Tb2V6MnAu (P4mm)

The starting structure is that of Ce2AuCuAl6 (P4mm), with Ce replaced by Tb, Al replaced by V, and Cu replaced by Mn.

Method
VASP relaxed the atoms and the lattice in PBE, with PBE PAW potentials (V_pv, Mn_pv, Tb_3, Au), a 520 eV cutoff, Gaussian smearing of 0.1 eV and 7×7×2 k-points along the computed cell's own vectors. The spins are collinear and spin–orbit coupling is left out, so no moment has an orbital part. An atom's moment is the part within a sphere round it, so the atoms' moments needn't add up to the cell's.

Computing times, on virtual CPUs of a shared Intel Xeon server
Method | k-points | Work | Runs | Total CPU time
PBE (VASP) | 7×7×2 | 1 cell of 10 atoms, relaxed | 8 | 5.9 h
A total includes any relaxation, mostly from another method's geometry, and further runs for band edges, spin states, other properties or references, whose cells and meshes can differ.

A machine-learned potential finds that the relaxed structure, once disturbed, distorts and gains about 13 meV per atom or more. The 4f electrons of Tb are frozen in the core, as in Tb³⁺, so no computed moment includes theirs. By Hund's rules the free ion has 9 μB, from spin and orbit together, and a crystal's field can lower that. The PBE formation energy is against the pure elements, each relaxed by the same method, and has no fitted corrections. In a test on known compounds, such values lay typically 0.05 eV per atom from measured enthalpies, and over 0.18 in one case of ten.

Structure
The crystal is tetragonal, P4mm (No. 99), with a = 3.872 Å, c = 11.714 Å. These and the sites are of the conventional cell, and the computed one has 10 atoms.

Element | Site | Position | Spin moment in PBE, without the 4f electrons of Tb (μB)
V | 2c | 0, 1/2, 0.2464 | 0.00
V | 2c | 0, 1/2, 0.7733 | 0.00
V | 1a | 0, 0, 0.3815 | 0.00
V | 1b | 1/2, 1/2, 0.9071 | 0.00
Mn | 1b | 1/2, 1/2, 0.1282 | 0.00
Tb | 1a | 0, 0, 0.0191 | 0.00
Tb | 1b | 1/2, 1/2, 0.4873 | 0.00
Au | 1a | 0, 0, 0.6116 | 0.00

Results
Net spin moment of the 10-atom cell, without the 4f electrons of Tb: PBE gives 0.00 μB
Formation energy: PBE gives 0.171 eV/atom
Volume: PBE gives 17.56 Å³ per atom

In PBE the state given has no atom with a moment of 0.1 μB or more, and no gap or one of under 0.1 eV. Its spins started with sizes of 2.5 μB on V and 4 μB on Mn. The crystal was first relaxed from a start with parallel spins, and two other patterns of signs were then tried at that geometry. Both ended with much the same moments as the first. An order that wasn't tried may lie lower. The relaxation kept the symmetry of the atoms and their starting spins. Any distortions of under 0.02 Å were then averaged out.

As the formation energy is positive, the crystal is unstable against its elements in this method.